Relaxed structures from a DFT study of Fe on Zr's site in ZrO2 (P21/c)

They can include metastable forms and reference structures, such as a clean host or a free molecule. Learned potentials proposed many of the starting structures, and made any amorphous part.

A periodic cell (FeO96Zr47, atomic moments summing to 3.9 μB), relaxed in r2SCAN:
144
Lattice="-4.2916 10.4506 -5.2504 -4.2916 -10.4506 -5.2504 -6.8758 0 10.5295" pbc="T T T"
Fe -7.524 0.198 -8.742
O -9.079 1.239 -8.101
O -8.755 -1.37 -7.724
O -6.92 -4.347 -7.06
O -6.924 0.818 -7.026
Zr -10.324 -0.243 -6.782
Zr -8.106 2.404 -6.367
Zr -8.104 -2.838 -6.34
O -6.357 -1.749 -6.065
O -6.368 3.464 -6.081
O -4.662 -9.031 -5.531
O -4.534 -3.947 -5.365
O -9.675 1.28 -5.408
O -4.531 1.268 -5.357
O -4.521 6.525 -5.358
O -9.202 -1.265 -5.115
O -7.352 -3.479 -4.41
O -7.351 1.734 -4.447
O -7.338 6.981 -4.418
Zr -5.587 -7.659 -4.187
Zr -10.775 -2.398 -4.132
Zr -5.62 -2.399 -4.134
Zr -5.627 2.836 -4.14
Zr -5.572 8.115 -4.134
Zr -8.525 -5.019 -3.711
Zr -3.393 -5.005 -3.726
Zr -8.535 0.22 -3.723
Zr -3.377 0.224 -3.706
Zr -8.532 5.465 -3.719
Zr -3.393 5.45 -3.718
O -6.802 -6.107 -3.435
O -11.96 -0.883 -3.418
O -6.803 -0.866 -3.436
O -6.812 4.352 -3.437
O -10.116 -3.882 -2.716
O -4.955 -3.887 -2.729
O -10.112 1.343 -2.743
O -4.975 1.352 -2.735
O -4.963 6.571 -2.731
O -4.499 -6.609 -2.514
O -9.628 -1.344 -2.492
O -4.478 -1.345 -2.498
O -9.638 3.882 -2.493
O -4.483 3.888 -2.506
O -7.788 -4.356 -1.788
O -2.637 -4.36 -1.794
O -12.932 0.873 -1.8
O -7.79 0.875 -1.797
O -2.658 0.871 -1.805
O -7.788 6.101 -1.795
Zr -6.055 -5.445 -1.525
Zr -11.208 -0.214 -1.509
Zr -6.052 -0.215 -1.511
Zr -6.055 5.015 -1.513
Zr -8.968 -2.829 -1.084
Zr -3.795 -2.822 -1.074
Zr -8.978 2.399 -1.085
Zr -3.822 2.401 -1.092
Zr -8.975 7.617 -1.082
O -7.243 -6.95 -0.795
O -12.385 -1.736 -0.78
O -7.24 -1.74 -0.802
O -2.055 -1.729 -0.803
O -7.248 3.49 -0.801
O -2.123 3.529 -0.805
O -7.24 8.718 -0.799
O -5.386 -3.952 -0.102
O -10.569 -3.939 -0.08
O -10.556 1.268 -0.095
O -5.398 1.274 -0.102
O -10.552 6.488 -0.092
O -5.388 6.493 -0.098
O -10.067 -6.482 0.128
O -4.898 -6.493 0.116
O -10.064 -1.267 0.139
O -4.911 -1.264 0.13
O -10.086 3.946 0.147
O -4.923 3.957 0.127
O -8.206 -8.718 0.816
O -8.222 -3.49 0.839
O -8.223 1.741 0.836
O -3.06 1.739 0.82
O -8.222 6.962 0.835
O -13.38 -3.452 0.869
O -13.462 1.673 0.882
Zr -6.481 -7.614 1.107
Zr -11.641 -2.413 1.105
Zr -6.484 -2.397 1.119
Zr -11.698 2.802 1.134
Zr -6.491 2.837 1.118
Zr -9.407 0.225 1.538
Zr -4.244 0.225 1.534
Zr -9.419 5.445 1.548
Zr -9.402 -5.016 1.553
O -7.678 -6.115 1.844
O -7.683 -0.877 1.828
O -2.522 -0.879 1.832
O -12.915 -0.807 1.837
O -12.838 4.346 1.849
O -7.683 4.358 1.832
O -10.972 -3.883 2.533
O -5.83 -3.881 2.532
O -10.997 1.331 2.538
O -5.819 1.341 2.522
O -10.989 6.575 2.542
O -10.557 -1.351 2.746
O -10.506 -6.583 2.763
O -5.348 -1.341 2.761
O -10.511 3.875 2.767
O -5.35 3.881 2.754
O -10.492 9.113 2.778
O -3.456 0.904 3.429
O -8.658 -4.368 3.477
O -8.666 0.866 3.464
O -8.665 6.115 3.477
Zr -6.922 -0.219 3.745
Zr -6.928 5.017 3.74
Zr -6.926 -5.466 3.765
Zr -12.071 -5.446 3.757
Zr -12.029 -0.226 3.8
Zr -12.066 5.019 3.761
Zr -9.866 -8.096 4.18
Zr -9.834 -2.842 4.178
Zr -9.835 2.402 4.174
Zr -4.672 2.394 4.154
Zr -9.843 7.658 4.191
O -8.104 3.485 4.447
O -8.128 -6.983 4.493
O -8.112 -1.74 4.456
O -6.248 1.273 5.135
O -10.926 -6.468 5.391
O -10.91 -1.268 5.402
O -5.784 -1.271 5.387
O -10.935 3.969 5.395
O -10.911 9.31 5.457
O -9.083 -3.488 6.097
O -9.084 1.753 6.095
Zr -7.356 -2.384 6.389
Zr -7.345 2.835 6.371
Zr -5.102 0.219 6.783
O -8.528 -0.865 7.092
O -8.532 4.362 7.077
O -6.666 1.331 7.736
Zr -7.76 -0.177 9.037

A periodic cell (FeO48Zr23, charge +2, net moment 4 μB), relaxed in HSE06:
72
Lattice="6.0144 -5.2253 -5.2696 6.0144 5.2253 -5.2696 3.4302 0 10.5104" pbc="T T T"
O 8.591 0.908 -7.113
Zr 10.27 -0.247 -6.802
Zr 7.35 -2.81 -6.425
Zr 7.413 2.375 -6.4
O 9.038 -1.767 -5.985
O 10.922 1.296 -5.451
O 11.369 -1.282 -5.152
O 6.228 -1.215 -5.137
O 6.226 4.333 -4.981
O 8.125 1.733 -4.476
O 7.778 -3.75 -4.405
Zr 9.834 2.806 -4.204
Zr 9.856 -2.399 -4.132
Zr 12.089 0.219 -3.778
Zr 6.925 0.236 -3.739
O 8.608 -0.954 -3.433
O 5.467 -3.978 -2.891
O 10.513 1.318 -2.807
O 5.373 1.389 -2.748
O 10.975 -1.369 -2.544
O 5.775 -1.344 -2.508
O 5.934 3.948 -2.507
O 7.643 -4.412 -1.888
O 12.842 0.901 -1.902
O 2.532 0.932 -1.837
O 7.696 0.872 -1.846
Zr 9.41 -0.233 -1.557
Zr 14.535 -0.238 -1.6
Zr 4.233 -0.186 -1.518
Zr 6.481 -2.8 -1.142
Zr 6.536 2.377 -1.094
O 8.212 -1.754 -0.835
O 3.058 -1.698 -0.776
O 8.233 3.495 -0.802
O 10.094 1.262 -0.161
O 4.909 1.276 -0.106
O 5.398 -1.28 0.111
O 10.537 -1.275 0.096
O 7.274 -3.551 0.703
O 7.264 1.703 0.78
O 12.411 1.709 0.775
Zr 8.956 -2.393 1.07
Zr 8.989 2.815 1.088
Zr 6.064 0.212 1.513
Zr 11.224 0.209 1.493
O 7.762 -0.918 1.833
O 2.494 -0.847 1.846
Fe 1 0.117 1.785
O 7.77 4.303 1.814
O 12.917 -0.946 1.891
O 9.65 -3.88 2.46
O 4.46 1.318 2.5
O 9.674 1.313 2.474
O 4.87 -1.358 2.723
O 10.109 -1.345 2.738
O 10.1 3.863 2.775
O 6.816 0.886 3.41
Zr 8.544 -0.199 3.718
Zr 3.432 -0.234 3.766
Zr 5.635 -2.852 4.148
Zr 5.657 2.389 4.165
O 7.348 -1.719 4.465
O 7.401 3.504 4.468
O 8.99 -3.744 4.904
O 4.083 1.265 5.114
O 9.245 1.365 5.108
O 4.541 -1.269 5.385
O 6.423 1.741 6.046
Zr 8.085 -2.352 6.371
Zr 8.153 2.895 6.353
Zr 5.221 0.248 6.774
O 6.895 -0.879 7.109

A periodic cell (FeO48Zr23, charge +1, net moment 3 μB), relaxed in HSE06:
72
Lattice="6.0144 -5.2253 -5.2696 6.0144 5.2253 -5.2696 3.4302 0 10.5104" pbc="T T T"
O 8.579 0.915 -7.112
Zr 10.243 -0.268 -6.785
Zr 7.389 2.393 -6.391
O 9.017 -1.78 -5.972
O 10.92 1.285 -5.451
O 6.23 -1.206 -5.156
O 11.357 -1.291 -5.14
O 6.273 4.262 -4.96
O 8.126 1.719 -4.478
O 7.882 -3.767 -4.361
Zr 9.833 2.801 -4.207
Zr 4.738 2.91 -4.151
Zr 9.832 -2.415 -4.138
Zr 12.088 0.213 -3.77
Zr 6.917 0.232 -3.744
O 8.602 -0.956 -3.427
O 5.487 -3.991 -2.874
O 10.493 1.317 -2.811
O 5.375 1.377 -2.753
O 5.794 -1.365 -2.527
O 10.967 -1.366 -2.537
O 5.906 3.932 -2.483
O 7.66 -4.412 -1.881
O 12.814 0.918 -1.908
O 2.529 0.909 -1.835
O 7.694 0.876 -1.847
Zr 9.408 -0.228 -1.553
Zr 4.23 -0.212 -1.543
Zr 14.563 -0.138 -1.538
Zr 6.475 -2.815 -1.153
Zr 6.527 2.377 -1.095
O 8.21 -1.754 -0.84
O 3.054 -1.705 -0.77
O 8.222 3.509 -0.79
O 10.083 1.268 -0.152
O 4.916 1.264 -0.118
O 5.395 -1.288 0.102
O 10.536 -1.267 0.101
O 7.275 -3.554 0.698
O 7.262 1.708 0.778
O 12.422 1.688 0.754
Zr 8.961 -2.396 1.06
Zr 8.968 2.847 1.116
Zr 6.058 0.219 1.503
Zr 11.214 0.218 1.501
O 7.75 -0.923 1.826
Fe 1.03 0.121 1.775
O 7.766 4.327 1.835
O 2.505 -0.873 1.862
O 12.906 -0.946 1.898
O 9.677 -3.895 2.406
O 4.467 1.313 2.49
O 9.671 1.329 2.476
O 4.872 -1.355 2.723
O 10.081 -1.352 2.732
O 10.093 3.883 2.797
O 6.833 0.932 3.376
Zr 8.526 -0.203 3.717
Zr 3.44 -0.231 3.773
Zr 10.707 -2.854 4.096
Zr 5.629 -2.841 4.153
Zr 5.682 2.41 4.162
O 7.261 -1.624 4.475
O 7.407 3.555 4.494
O 9.022 -3.707 4.864
O 4.105 1.273 5.092
O 9.237 1.36 5.11
O 4.52 -1.268 5.399
O 6.443 1.738 6.032
Zr 8.138 -2.42 6.297
Zr 5.257 0.235 6.765
O 6.913 -0.913 7.105

A periodic cell (FeO48Zr23, net moment 4 μB), relaxed in HSE06:
72
Lattice="6.0144 -5.2253 -5.2696 6.0144 5.2253 -5.2696 3.4302 0 10.5104" pbc="T T T"
O 8.573 0.907 -7.1
Zr 10.247 -0.266 -6.799
Zr 7.297 -2.881 -6.369
Zr 7.331 2.438 -6.366
O 9.038 -1.765 -6.026
O 10.919 1.291 -5.44
O 11.371 -1.277 -5.156
O 6.235 3.993 -5.182
O 6.237 -1.245 -5.15
O 7.979 -3.592 -4.381
O 8.101 1.752 -4.449
Zr 9.785 -2.424 -4.157
Zr 9.824 2.813 -4.211
Zr 12.076 0.21 -3.758
Zr 6.912 0.225 -3.742
O 8.615 -0.905 -3.44
O 5.538 -3.969 -2.854
O 10.485 1.329 -2.8
O 5.364 1.366 -2.759
O 5.803 -1.376 -2.521
O 10.948 -1.362 -2.536
O 5.875 3.908 -2.517
O 12.798 0.874 -1.869
O 2.531 0.882 -1.831
O 7.671 0.863 -1.831
O 7.703 -4.375 -1.72
Zr 4.243 -0.218 -1.548
Zr 9.404 -0.221 -1.547
Zr 14.574 -0.193 -1.547
Zr 6.502 -2.811 -1.108
Zr 6.5 2.393 -1.111
O 3.058 -1.719 -0.788
O 8.221 -1.741 -0.82
O 8.239 3.474 -0.832
O 4.911 1.268 -0.125
O 10.081 1.272 -0.145
O 5.388 -1.267 0.103
O 10.534 -1.26 0.113
O 7.229 -3.477 0.803
O 7.247 1.734 0.787
O 12.414 1.711 0.77
Zr 8.971 -2.391 1.092
Zr 8.975 2.839 1.086
Zr 6.058 0.232 1.506
Zr 11.22 0.225 1.524
O 7.77 -0.881 1.811
O 2.518 -0.795 1.833
Fe 1.061 0.224 1.825
O 7.777 4.341 1.798
O 12.924 -0.913 1.852
O 9.671 -3.894 2.44
O 4.469 1.32 2.5
O 9.653 1.344 2.49
O 4.877 -1.359 2.705
O 10.089 -1.354 2.746
O 10.112 3.881 2.713
O 6.811 0.899 3.399
Zr 8.53 -0.214 3.717
Zr 3.432 -0.213 3.779
Zr 5.632 -2.848 4.139
Zr 5.65 2.407 4.159
O 7.301 -1.684 4.442
O 7.333 3.536 4.451
O 9.069 -3.82 4.946
O 4.083 1.276 5.126
O 9.222 1.284 5.114
O 4.535 -1.263 5.366
O 6.426 1.731 6.032
Zr 8.147 -2.431 6.294
Zr 8.164 2.892 6.319
Zr 5.247 0.229 6.766
O 6.934 -0.902 7.076

A periodic cell (FeO48Zr23, charge -1, net moment 5 μB), relaxed in HSE06:
72
Lattice="6.0144 -5.2253 -5.2696 6.0144 5.2253 -5.2696 3.4302 0 10.5104" pbc="T T T"
O 8.535 0.892 -7.094
Zr 10.282 -0.217 -6.82
Zr 7.339 -2.858 -6.362
Zr 7.343 2.415 -6.36
O 9.06 -1.736 -6.062
O 10.938 1.266 -5.4
O 6.244 -1.252 -5.144
O 11.386 -1.276 -5.143
O 6.256 4.012 -5.127
O 8.066 -3.529 -4.464
O 8.106 1.734 -4.463
Zr 9.788 -2.409 -4.179
Zr 9.819 2.85 -4.171
Zr 6.914 0.224 -3.744
Zr 12.067 0.217 -3.747
O 8.631 -0.887 -3.44
O 5.361 -3.908 -2.767
O 5.355 1.332 -2.767
O 10.496 1.345 -2.77
O 5.825 -1.358 -2.519
O 10.957 -1.345 -2.517
O 5.788 3.846 -2.489
O 12.82 0.891 -1.855
O 7.687 -4.35 -1.843
O 2.537 0.879 -1.843
O 7.676 0.882 -1.836
Zr 4.249 -0.231 -1.546
Zr 9.394 -0.223 -1.54
Zr 14.572 -0.193 -1.532
Zr 6.489 -2.866 -1.138
Zr 6.479 2.398 -1.115
O 3.065 -1.736 -0.808
O 8.212 -1.736 -0.82
O 8.208 3.492 -0.811
O 4.917 1.264 -0.136
O 10.068 1.271 -0.137
O 5.385 -1.268 0.11
O 10.533 -1.264 0.113
O 7.252 -3.509 0.781
O 7.244 1.729 0.796
O 12.395 1.725 0.782
Zr 8.965 -2.396 1.08
Zr 8.961 2.846 1.091
Zr 6.055 0.222 1.513
Zr 11.207 0.229 1.525
Fe 1.028 0.219 1.581
O 2.622 -0.881 1.825
O 7.774 -0.887 1.813
O 12.908 -0.894 1.819
O 7.772 4.34 1.822
O 9.663 -3.89 2.46
O 4.494 1.342 2.491
O 9.636 1.351 2.494
O 4.95 -1.343 2.743
O 10.09 -1.348 2.741
O 10.107 3.886 2.738
O 6.822 0.896 3.413
Zr 3.373 -0.218 3.714
Zr 8.533 -0.224 3.724
Zr 5.63 -2.831 4.154
Zr 5.644 2.398 4.155
O 7.33 -1.71 4.446
O 7.354 3.522 4.455
O 9.145 -3.879 5.038
O 4.074 1.276 5.116
O 9.214 1.285 5.119
O 4.517 -1.267 5.377
O 6.408 1.734 6.043
Zr 8.146 -2.443 6.343
Zr 8.148 2.884 6.352
Zr 5.229 0.223 6.763
O 6.929 -0.902 7.073

A periodic cell (FeO48Zr23, charge -2, net moment 4 μB), relaxed in HSE06:
72
Lattice="6.0144 -5.2253 -5.2696 6.0144 5.2253 -5.2696 3.4302 0 10.5104" pbc="T T T"
O 8.511 0.872 -7.087
Zr 10.288 -0.203 -6.824
Zr 7.338 2.416 -6.36
Zr 7.364 -2.862 -6.345
O 9.075 -1.719 -6.093
O 10.952 1.246 -5.376
O 6.221 3.944 -5.198
O 6.249 -1.254 -5.143
O 11.404 -1.274 -5.146
O 8.107 -3.459 -4.504
O 8.098 1.739 -4.464
Zr 9.773 -2.409 -4.201
Zr 9.828 2.856 -4.16
Zr 6.917 0.224 -3.747
Zr 12.059 0.215 -3.739
O 8.647 -0.862 -3.445
O 5.355 1.323 -2.777
O 10.496 1.35 -2.755
O 5.263 -3.85 -2.696
O 5.845 -1.345 -2.521
O 10.959 -1.334 -2.506
O 5.756 3.82 -2.482
O 2.544 0.871 -1.85
O 7.677 -4.345 -1.784
O 7.674 0.885 -1.833
O 12.82 0.887 -1.845
Zr 4.256 -0.24 -1.552
Zr 9.393 -0.219 -1.538
Zr 14.574 -0.201 -1.536
Zr 6.487 -2.871 -1.13
Zr 6.469 2.395 -1.115
O 3.071 -1.745 -0.819
O 8.218 -1.733 -0.817
O 8.204 3.484 -0.81
O 4.922 1.259 -0.144
O 10.067 1.27 -0.133
O 5.388 -1.264 0.11
O 10.532 -1.262 0.118
O 7.245 -3.492 0.812
O 7.244 1.73 0.802
O 12.388 1.735 0.79
Zr 8.969 -2.398 1.085
Zr 8.961 2.846 1.085
Zr 6.055 0.22 1.516
Zr 11.206 0.229 1.528
Fe 0.958 0.192 1.591
O 2.708 -0.915 1.845
O 7.785 -0.878 1.808
O 12.914 -0.877 1.795
O 7.774 4.342 1.817
O 9.668 -3.898 2.458
O 4.501 1.348 2.489
O 9.629 1.356 2.492
O 10.088 -1.349 2.741
O 10.116 3.886 2.718
O 5.011 -1.344 2.755
O 6.827 0.898 3.415
Zr 3.356 -0.222 3.689
Zr 8.536 -0.23 3.725
Zr 5.635 2.397 4.149
Zr 5.634 -2.828 4.156
O 7.335 -1.709 4.446
O 7.326 3.528 4.446
O 9.128 -3.874 5.026
O 4.075 1.28 5.118
O 9.209 1.269 5.116
O 4.514 -1.266 5.371
O 6.405 1.73 6.039
Zr 8.14 2.882 6.34
Zr 8.158 -2.451 6.353
Zr 5.229 0.22 6.758
O 6.937 -0.903 7.066

A periodic cell (FeO48Zr23, charge -3, net moment 3 μB), relaxed in HSE06:
72
Lattice="6.0144 -5.2253 -5.2696 6.0144 5.2253 -5.2696 3.4302 0 10.5104" pbc="T T T"
O 8.528 0.88 -7.081
Zr 10.304 -0.187 -6.84
Zr 7.342 2.43 -6.364
Zr 7.368 -2.851 -6.34
O 9.099 -1.713 -6.104
O 10.964 1.27 -5.392
O 6.244 3.945 -5.202
O 11.415 -1.251 -5.148
O 6.268 -1.238 -5.139
O 8.098 -3.414 -4.478
O 8.116 1.749 -4.469
Zr 9.79 -2.387 -4.195
Zr 9.839 2.875 -4.168
Zr 6.926 0.244 -3.744
Zr 12.085 0.24 -3.744
O 8.664 -0.837 -3.449
O 5.364 1.337 -2.771
O 10.507 1.372 -2.772
O 5.322 -3.847 -2.72
O 5.861 -1.33 -2.522
O 10.976 -1.316 -2.517
O 5.777 3.832 -2.483
O 7.735 -4.294 -1.757
O 2.548 0.876 -1.835
O 7.691 0.908 -1.834
O 12.825 0.888 -1.836
Zr 4.266 -0.221 -1.554
Zr 9.418 -0.2 -1.533
Zr 14.589 -0.185 -1.531
Zr 6.518 -2.853 -1.131
Zr 6.491 2.414 -1.11
O 3.087 -1.736 -0.831
O 8.232 -1.698 -0.813
O 8.222 3.504 -0.811
O 4.932 1.282 -0.147
O 10.072 1.289 -0.136
O 5.396 -1.242 0.105
O 10.559 -1.242 0.11
O 7.247 -3.45 0.827
O 7.252 1.757 0.808
O 12.389 1.779 0.802
Zr 8.994 -2.371 1.094
Zr 8.987 2.866 1.088
Zr 6.072 0.24 1.524
Zr 11.207 0.254 1.527
Fe 0.984 0.202 1.564
O 2.681 -0.906 1.841
O 7.813 -0.839 1.804
O 12.945 -0.838 1.777
O 7.803 4.381 1.807
O 9.681 -3.876 2.468
O 4.505 1.371 2.483
O 9.626 1.379 2.512
O 5.018 -1.324 2.739
O 10.129 -1.341 2.742
O 10.135 3.91 2.718
O 6.819 0.898 3.435
Zr 3.375 -0.201 3.696
Zr 8.554 -0.215 3.721
Zr 5.645 2.416 4.148
Zr 5.647 -2.809 4.154
O 7.358 -1.704 4.44
O 7.354 3.524 4.43
O 9.137 -3.864 5.037
O 4.091 1.293 5.126
O 9.218 1.28 5.129
O 4.537 -1.239 5.365
O 6.412 1.769 6.06
Zr 8.162 -2.435 6.345
Zr 8.156 2.902 6.339
Zr 5.236 0.24 6.756
O 6.963 -0.868 7.059

A periodic cell (FeO48Zr23, charge -4, net moment 2 μB), relaxed in HSE06:
72
Lattice="6.0144 -5.2253 -5.2696 6.0144 5.2253 -5.2696 3.4302 0 10.5104" pbc="T T T"
O 8.457 0.825 -7.075
Zr 10.279 -0.226 -6.797
Zr 7.326 2.406 -6.358
Zr 7.367 -2.877 -6.249
O 9.045 -1.687 -6.032
O 10.97 1.227 -5.348
O 6.158 3.823 -5.298
O 6.286 -1.219 -5.188
O 11.424 -1.284 -5.111
O 8.338 -3.623 -4.604
O 8.112 1.702 -4.491
Zr 9.824 -2.39 -4.182
Zr 9.847 2.833 -4.174
Zr 4.781 -2.446 -4.124
Zr 6.903 0.229 -3.754
Zr 12.092 0.241 -3.746
Fe 6.735 -3.987 -3.635
O 8.63 -0.893 -3.427
O 5.356 1.326 -2.795
O 10.522 1.349 -2.751
O 5.039 -3.853 -2.59
O 10.953 -1.334 -2.496
O 5.796 -1.215 -2.492
O 5.658 3.758 -2.429
O 7.713 -4.238 -1.949
O 2.539 0.921 -1.897
O 7.71 0.935 -1.869
O 12.864 0.923 -1.87
Zr 4.212 -0.216 -1.541
Zr 9.394 -0.22 -1.537
Zr 14.593 -0.24 -1.529
Zr 6.464 -2.841 -1.246
Zr 6.47 2.394 -1.133
O 3.059 -1.757 -0.83
O 8.197 -1.675 -0.806
O 8.158 3.547 -0.777
O 4.963 1.274 -0.157
O 10.059 1.278 -0.147
O 5.366 -1.252 0.113
O 10.52 -1.263 0.115
O 7.303 -3.562 0.737
O 7.28 1.698 0.782
O 12.383 1.706 0.779
Zr 8.975 -2.416 1.074
Zr 8.976 2.851 1.069
Zr 6.07 0.207 1.508
Zr 11.216 0.221 1.532
O 7.773 -0.913 1.81
O 12.881 -0.906 1.809
O 2.732 -1.018 1.877
O 7.764 4.294 1.855
O 9.639 -3.919 2.477
O 4.537 1.344 2.481
O 9.615 1.359 2.483
O 10.082 -1.373 2.724
O 10.133 3.884 2.687
O 5.065 -1.338 2.758
O 6.856 0.911 3.402
Zr 3.287 -0.225 3.593
Zr 8.559 -0.248 3.715
Zr 5.658 -2.817 4.17
Zr 5.636 2.381 4.151
O 7.363 -1.71 4.451
O 7.249 3.583 4.468
O 9.164 -3.935 5.101
O 9.192 1.24 5.119
O 4.07 1.292 5.112
O 4.512 -1.273 5.355
O 6.413 1.72 6.013
Zr 8.147 2.896 6.348
Zr 5.223 0.226 6.751
O 6.912 -0.874 7.081

A periodic cell (FeO48Zr23, charge -4, net moment 2 μB), relaxed in HSE06:
72
Lattice="6.0144 -5.2253 -5.2696 6.0144 5.2253 -5.2696 3.4302 0 10.5104" pbc="T T T"
O 8.494 0.848 -7.063
Zr 10.281 -0.22 -6.818
Zr 7.335 2.419 -6.358
Zr 7.307 -2.917 -6.319
O 9.102 -1.76 -6.113
O 10.942 1.239 -5.369
O 6.24 3.921 -5.175
O 11.413 -1.278 -5.139
O 6.245 -1.236 -5.143
O 8.097 -3.469 -4.478
O 8.099 1.741 -4.452
Zr 9.772 -2.412 -4.215
Zr 9.836 2.859 -4.16
Zr 6.912 0.223 -3.75
Zr 12.076 0.219 -3.732
O 8.65 -0.855 -3.456
O 5.362 1.327 -2.785
O 10.487 1.35 -2.761
O 5.256 -3.854 -2.678
O 5.865 -1.35 -2.529
O 10.965 -1.332 -2.518
O 5.76 3.816 -2.475
O 2.564 0.844 -1.867
O 7.672 -4.366 -1.761
O 7.667 0.874 -1.823
O 12.809 0.884 -1.841
Zr 4.244 -0.234 -1.571
Zr 9.4 -0.221 -1.538
Zr 14.617 -0.177 -1.527
Zr 6.489 -2.883 -1.133
Zr 6.479 2.397 -1.105
O 3.078 -1.767 -0.828
O 8.226 -1.744 -0.836
O 8.223 3.463 -0.825
O 4.921 1.253 -0.147
O 10.037 1.263 -0.123
O 5.389 -1.269 0.098
O 10.543 -1.256 0.105
O 7.229 -3.46 0.822
O 7.233 1.745 0.814
O 12.344 1.773 0.821
Zr 8.978 -2.392 1.086
Zr 8.972 2.855 1.086
Zr 6.048 0.22 1.518
Zr 11.186 0.234 1.531
Fe 0.943 0.206 1.574
O 2.711 -0.901 1.833
O 12.919 -0.852 1.783
O 7.8 -0.849 1.788
O 7.798 4.369 1.802
O 9.644 -3.894 2.438
O 4.496 1.364 2.485
O 9.611 1.363 2.513
O 10.094 -1.357 2.727
O 5.038 -1.345 2.732
O 10.153 3.886 2.713
O 6.805 0.873 3.431
Zr 3.377 -0.229 3.69
Zr 8.54 -0.236 3.718
Zr 5.646 2.406 4.138
Zr 5.623 -2.832 4.162
O 7.342 -1.714 4.434
O 7.357 3.499 4.424
O 9.014 -3.878 5.104
O 4.083 1.289 5.109
O 9.208 1.267 5.123
O 4.53 -1.25 5.362
O 6.405 1.758 6.047
Zr 8.142 2.896 6.341
Zr 8.155 -2.452 6.352
Zr 5.229 0.23 6.754
O 6.955 -0.881 7.045

A periodic cell (FeO48Zr23, charge +2, net moment 8 μB), relaxed in DD-RSH-CAM:
72
Lattice="6.0144 -5.2253 -5.2696 6.0144 5.2253 -5.2696 3.4302 0 10.5104" pbc="T T T"
O 8.579 0.936 -7.143
Zr 10.252 -0.212 -6.811
Zr 7.39 2.387 -6.393
O 9.05 -1.711 -5.999
O 10.938 1.295 -5.457
O 6.254 -1.273 -5.127
O 11.373 -1.256 -5.135
O 6.176 4.163 -5.074
O 8.123 1.706 -4.507
O 7.954 -3.642 -4.38
Zr 9.796 2.839 -4.164
Zr 9.91 -2.353 -4.135
Zr 12.091 0.236 -3.787
Zr 6.919 0.237 -3.747
O 8.586 -0.993 -3.413
O 5.494 -3.898 -2.854
O 10.53 1.32 -2.81
O 5.37 1.358 -2.767
O 5.756 -1.301 -2.502
O 10.955 -1.349 -2.53
O 5.818 3.876 -2.468
O 7.717 0.923 -1.896
O 12.884 0.932 -1.941
O 7.736 -4.329 -1.765
O 2.512 0.95 -1.792
Zr 14.519 -0.284 -1.601
Zr 9.395 -0.225 -1.556
Zr 4.208 -0.179 -1.517
Zr 6.408 -2.73 -1.113
Zr 6.521 2.368 -1.109
O 3.038 -1.685 -0.763
O 8.157 -1.68 -0.799
O 8.201 3.55 -0.778
O 10.113 1.26 -0.171
O 4.914 1.294 -0.121
O 5.37 -1.27 0.12
O 10.506 -1.286 0.097
O 7.305 -3.6 0.631
O 7.283 1.671 0.74
O 12.433 1.694 0.753
Zr 8.949 -2.392 1.042
Zr 8.974 2.817 1.081
Zr 6.086 0.216 1.515
Zr 11.216 0.225 1.487
Fe 0.883 -0.085 1.745
O 7.741 4.266 1.842
O 2.62 -0.91 1.905
O 7.755 -0.949 1.858
O 12.899 -0.93 1.871
O 9.662 -3.852 2.445
O 4.504 1.33 2.492
O 9.672 1.33 2.464
O 10.105 -1.31 2.73
O 10.083 3.877 2.749
O 4.982 -1.366 2.761
O 6.837 0.903 3.388
Zr 8.528 -0.2 3.72
Zr 3.513 -0.297 3.755
Zr 10.794 -2.727 4.038
Zr 5.674 -2.869 4.145
Zr 5.637 2.382 4.155
O 7.358 -1.704 4.498
O 7.331 3.51 4.477
O 9.041 -3.787 4.916
O 4.106 1.243 5.109
O 9.242 1.313 5.101
O 4.536 -1.289 5.39
O 6.406 1.712 6.042
Zr 8.073 -2.351 6.396
Zr 8.093 2.859 6.351
Zr 5.193 0.238 6.781
O 6.868 -0.886 7.135

A periodic cell (FeO48Zr23, charge -1, net moment 5 μB), relaxed in DD-RSH-CAM:
72
Lattice="6.0144 -5.2253 -5.2696 6.0144 5.2253 -5.2696 3.4302 0 10.5104" pbc="T T T"
O 8.553 0.921 -7.127
Zr 10.273 -0.221 -6.817
Zr 7.347 -2.862 -6.365
Zr 7.352 2.412 -6.364
O 9.043 -1.707 -6.037
O 10.96 1.266 -5.424
O 11.369 -1.277 -5.128
O 6.223 -1.247 -5.129
O 6.238 4.023 -5.104
O 8.081 -3.552 -4.498
O 8.125 1.705 -4.494
Zr 9.777 -2.41 -4.18
Zr 9.812 2.856 -4.166
Zr 12.072 0.218 -3.751
Zr 6.921 0.227 -3.746
O 8.613 -0.915 -3.41
O 5.391 -3.92 -2.795
O 5.373 1.326 -2.783
O 10.514 1.343 -2.788
O 5.807 -1.36 -2.504
O 10.941 -1.342 -2.5
O 5.767 3.838 -2.47
O 7.713 -4.318 -1.876
O 2.555 0.904 -1.87
O 7.696 0.91 -1.864
O 12.838 0.92 -1.886
Zr 4.243 -0.236 -1.544
Zr 9.39 -0.225 -1.537
Zr 14.564 -0.192 -1.525
Zr 6.501 -2.87 -1.144
Zr 6.484 2.388 -1.113
O 3.047 -1.708 -0.78
O 8.195 -1.708 -0.79
O 8.186 3.522 -0.778
O 4.935 1.265 -0.152
O 10.086 1.273 -0.152
O 5.365 -1.269 0.128
O 10.515 -1.267 0.128
O 7.271 -3.539 0.753
O 7.263 1.7 0.768
O 12.415 1.695 0.751
Zr 8.959 -2.392 1.085
Zr 8.953 2.849 1.097
Zr 6.061 0.225 1.509
Zr 11.213 0.23 1.519
Fe 1.026 0.215 1.597
O 7.753 -0.917 1.844
O 12.896 -0.914 1.843
O 2.61 -0.912 1.855
O 7.754 4.313 1.853
O 9.68 -3.891 2.443
O 4.511 1.339 2.475
O 9.655 1.348 2.477
O 4.937 -1.342 2.76
O 10.073 -1.343 2.756
O 10.086 3.888 2.759
O 6.839 0.923 3.385
Zr 3.369 -0.223 3.717
Zr 8.526 -0.226 3.726
Zr 5.635 -2.835 4.152
Zr 5.649 2.396 4.151
O 7.31 -1.681 4.476
O 7.336 3.55 4.486
O 9.15 -3.861 5.014
O 4.093 1.278 5.101
O 9.232 1.294 5.103
O 4.5 -1.27 5.396
O 6.424 1.707 6.014
Zr 8.14 -2.441 6.343
Zr 8.138 2.886 6.355
Zr 5.234 0.226 6.764
O 6.91 -0.931 7.102
